Computed properties of TiTaW4 (Cmmm)

The starting structure is a calculated one from the Alexandria database (agm005773562).

How was it computed?
We optimised the atoms and lattice with plane-wave r2SCAN in our DFT code, keeping the symmetry. We then ran RPA@r2SCAN (VASP) on the result. For comparison we relaxed it with the hybrid HSE06 (our DFT code) and PBEsol (our DFT code).

Computing times, on virtual CPUs of a shared AMD EPYC server
Method | k-points | One run
r2SCAN (our DFT code) | 9×9×8 | 68 s on 1 CPU
PBEsol (our DFT code) | 9×9×8 | 42 s on 1 CPU
TPSS (VASP) | 9×9×8 | not given
MS-B86bl (VASP) | 9×9×8 | not given
HSE06 (our DFT code) | 7×7×7 | 47 s on 4 CPUs
RPA@r2SCAN (VASP) | n/a | not given
PBEsol+DMFT (w2dynamics) | 8×8×8 | not given
One run is the wall time to compute the 6-atom cell from scratch, at fixed geometry with those k-points, plus any analysis of its bands, orbitals and charges, which differs between methods. The RPA's time for a cell covers about twenty starts of its program, on the primitive cell and several k-meshes, which count as one run. DMFT's k-points and times are for primitive cells, which can have fewer atoms, and one run covers its bands and all the iterations of its loop.

The RPA's numerical error is about 5 meV per atom in a crystal with a clear gap and 15 in one without, or at times three times that, so it doesn't resolve smaller differences. HSE06 tends to make a metal's bands too wide and its moments too large, so a GGA is often nearer to measurement. The density of states is a broadened average over interpolated bands, and can be 20% or more from the value at the Fermi level itself.

What does the calculation predict?
Property | r2SCAN | HSE06 | PBEsol | RPA@r2SCAN
Formation energy (eV/atom) | −0.084 | −0.067 | −0.096 | −0.067
Volume per atom (Å³) | 16.21 | 16.13 | 15.91 | n/a
Bulk modulus (GPa) | n/a | 259 | 257 | n/a
Density of states at E_F (states/eV per atom) | 0.66 | 0.56 | 0.66 | n/a
Shear modulus (GPa) | n/a | n/a | 105 | n/a
Debye temperature from elasticity (K) | n/a | n/a | 331 | n/a
Highest phonon at Γ (cm⁻¹) | 268 | 267 | 267 | n/a

It has no band gap in r2SCAN. It has none in HSE06 either. Dynamical mean-field theory (PBEsol+DMFT in w2dynamics; U = 3.7 eV and J = 0.57 eV on Ti d) describes the paramagnet at 600 K. Such results depend on U and J. The paramagnet is a Fermi liquid. It has a mass enhancement of 1.0 and no large unscreened d moment.

What is known of its stability?
At 0 K, r2SCAN finds no imaginary vibration at the zone centre.

Where are the atoms?
{"space_group": "Cmmm (No. 65)", "abc_angstrom": [4.487, 9.649, 4.492], "angles": [90, 90, 90], "sites": [["Ti", "2a", 0, 0, 0], ["Ta", "2c", 0, 0.5, 0.5], ["W", "4i", 0, 0.327, 0], ["W", "4j", 0, 0.1712, 0.5]]}